Relaxed structures: ZrTeS4

Shear strain was applied to ZrTeS4 between [100] and [010]. The strain is the decrease of the right angle between them, in hundredths of a radian. Indices refer to the conventional cell of the ordered crystal (P2/m). Only the atoms relaxed in the strained cells.

ZrTeS4 (P2/m), +1.8% shear strain between [100] and [010], relaxed in HSE06+D3 (VASP):
{"group": "P-1", "cell": {"a": 3.709, "b": 5.991, "c": 6.529, "alpha": 89.48, "beta": 89.99, "gamma": 88.97}, "sites": [["S", "2i", 0.007, 0.7569, 0.3256], ["S", "2i", 0.4933, 0.2375, 0.1621], ["Te", "1f", 0.5, 0, 0.5], ["Zr", "1a", 0, 0, 0]]}

ZrTeS4 (P2/m), +1.8% shear strain between [100] and [010], relaxed in rVV10 (our DFT code):
{"group": "P-1", "cell": {"a": 3.779, "b": 5.788, "c": 6.656, "alpha": 89.54, "beta": 89.99, "gamma": 88.97}, "sites": [["S", "2i", 0.0069, 0.7412, 0.3215], ["S", "2i", 0.4936, 0.2512, 0.1583], ["Te", "1f", 0.5, 0, 0.5], ["Zr", "1a", 0, 0, 0]]}

ZrTeS4 (P2/m), +1.8% shear strain between [100] and [010], relaxed in r2SCAN+D3(BJ) (our DFT code):
{"group": "P-1", "cell": {"a": 3.725, "b": 5.833, "c": 6.562, "alpha": 89.5, "beta": 89.99, "gamma": 88.97}, "sites": [["S", "2i", 0.0069, 0.748, 0.3242], ["S", "2i", 0.4935, 0.2455, 0.161], ["Te", "1f", 0.5, 0, 0.5], ["Zr", "1a", 0, 0, 0]]}

ZrTeS4 (P2/m), +1.8% shear strain between [100] and [010], relaxed in LDA (CP2K):
{"group": "P-1", "cell": {"a": 3.678, "b": 5.569, "c": 6.497, "alpha": 89.68, "beta": 89.99, "gamma": 88.97}, "sites": [["S", "2i", 0.0071, 0.7342, 0.3191], ["S", "2i", 0.4935, 0.2581, 0.1581], ["Te", "1f", 0.5, 0, 0.5], ["Zr", "1a", 0, 0, 0]]}

ZrTeS4 (P2/m), +3.6% shear strain between [100] and [010], relaxed in HSE06+D3 (VASP):
{"group": "P-1", "cell": {"a": 3.709, "b": 5.992, "c": 6.529, "alpha": 89.48, "beta": 89.98, "gamma": 87.93}, "sites": [["S", "2i", 0.014, 0.7569, 0.3256], ["S", "2i", 0.4866, 0.2375, 0.1621], ["Te", "1f", 0.5, 0, 0.5], ["Zr", "1a", 0, 0, 0]]}

ZrTeS4 (P2/m), +3.6% shear strain between [100] and [010], relaxed in rVV10 (our DFT code):
{"group": "P-1", "cell": {"a": 3.78, "b": 5.788, "c": 6.656, "alpha": 89.54, "beta": 89.98, "gamma": 87.94}, "sites": [["S", "2i", 0.0138, 0.7412, 0.3216], ["S", "2i", 0.4871, 0.2511, 0.1582], ["Te", "1f", 0.5, 0, 0.5], ["Zr", "1a", 0, 0, 0]]}

ZrTeS4 (P2/m), +3.6% shear strain between [100] and [010], relaxed in r2SCAN+D3(BJ) (our DFT code):
{"group": "P-1", "cell": {"a": 3.725, "b": 5.834, "c": 6.562, "alpha": 89.5, "beta": 89.98, "gamma": 87.94}, "sites": [["S", "2i", 0.0138, 0.748, 0.3242], ["S", "2i", 0.487, 0.2455, 0.161], ["Te", "1f", 0.5, 0, 0.5], ["Zr", "1a", 0, 0, 0]]}

ZrTeS4 (P2/m), +3.6% shear strain between [100] and [010], relaxed in LDA (CP2K):
{"group": "P-1", "cell": {"a": 3.678, "b": 5.569, "c": 6.497, "alpha": 89.68, "beta": 89.99, "gamma": 87.94}, "sites": [["S", "2i", 0.0141, 0.7342, 0.3192], ["S", "2i", 0.4871, 0.258, 0.158], ["Te", "1f", 0.5, 0, 0.5], ["Zr", "1a", 0, 0, 0]]}

ZrTeS4 (P2/m), +5.4% shear strain between [100] and [010], relaxed in HSE06+D3 (VASP):
{"group": "P-1", "cell": {"a": 3.71, "b": 5.993, "c": 6.529, "alpha": 89.47, "beta": 89.97, "gamma": 86.9}, "sites": [["S", "2i", 0.021, 0.7568, 0.3257], ["S", "2i", 0.4799, 0.2376, 0.162], ["Te", "1f", 0.5, 0, 0.5], ["Zr", "1a", 0, 0, 0]]}

ZrTeS4 (P2/m), +5.4% shear strain between [100] and [010], relaxed in rVV10 (our DFT code):
{"group": "P-1", "cell": {"a": 3.781, "b": 5.789, "c": 6.656, "alpha": 89.54, "beta": 89.98, "gamma": 86.91}, "sites": [["S", "2i", 0.0207, 0.7412, 0.3218], ["S", "2i", 0.4807, 0.251, 0.1581], ["Te", "1f", 0.5, 0, 0.5], ["Zr", "1a", 0, 0, 0]]}

ZrTeS4 (P2/m), +5.4% shear strain between [100] and [010], relaxed in r2SCAN+D3(BJ) (our DFT code):
{"group": "P-1", "cell": {"a": 3.726, "b": 5.835, "c": 6.562, "alpha": 89.5, "beta": 89.97, "gamma": 86.91}, "sites": [["S", "2i", 0.0207, 0.7479, 0.3244], ["S", "2i", 0.4805, 0.2454, 0.1609], ["Te", "1f", 0.5, 0, 0.5], ["Zr", "1a", 0, 0, 0]]}

ZrTeS4 (P2/m), +5.4% shear strain between [100] and [010], relaxed in LDA (CP2K):
{"group": "P-1", "cell": {"a": 3.679, "b": 5.571, "c": 6.497, "alpha": 89.68, "beta": 89.98, "gamma": 86.91}, "sites": [["S", "2i", 0.0212, 0.7342, 0.3194], ["S", "2i", 0.4806, 0.2579, 0.158], ["Te", "1f", 0.5, 0, 0.5], ["Zr", "1a", 0, 0, 0]]}
